Relaxed structures: ZrS2

Sheets with different numbers of (0001) layers were taken from layered ZrS2, stacked as in the bulk. Each sheet stands free in vacuum, and its atoms and in-plane lattice relaxed.

A sheet of ZrS2 (P63mc), 1 layer, relaxed in PBE+D3(BJ) (VASP):
3
Lattice="3.6472 0 0 -1.8236 3.1586 0 0 0 15.9168" pbc="T T F"
S 0 0 6.499
Zr 1.824 1.053 7.959
S 0 2.106 9.419

A sheet of ZrS2 (P63mc), 2 layers, relaxed in PBE+D3(BJ) (VASP):
6
Lattice="3.6431 0 0 -1.8215 3.155 0 0 0 21.7071" pbc="T T F"
S 0 0 6.484
Zr 1.822 1.052 7.945
S 0 2.103 9.403
S 0 0 12.305
Zr 0 2.103 13.762
S 1.822 1.052 15.223

A sheet of ZrS2 (P63mc), 3 layers, relaxed in PBE+D3(BJ) (VASP):
9
Lattice="3.6416 0 0 -1.8208 3.1537 0 0 0 27.4974" pbc="T T F"
S 0 0 6.479
Zr 1.821 1.051 7.941
S 0 2.102 9.399
S 0 0 12.292
Zr 0 2.102 13.749
S 1.821 1.051 15.207
S 0 0 18.099
Zr 1.821 1.051 19.557
S 0 2.102 21.018
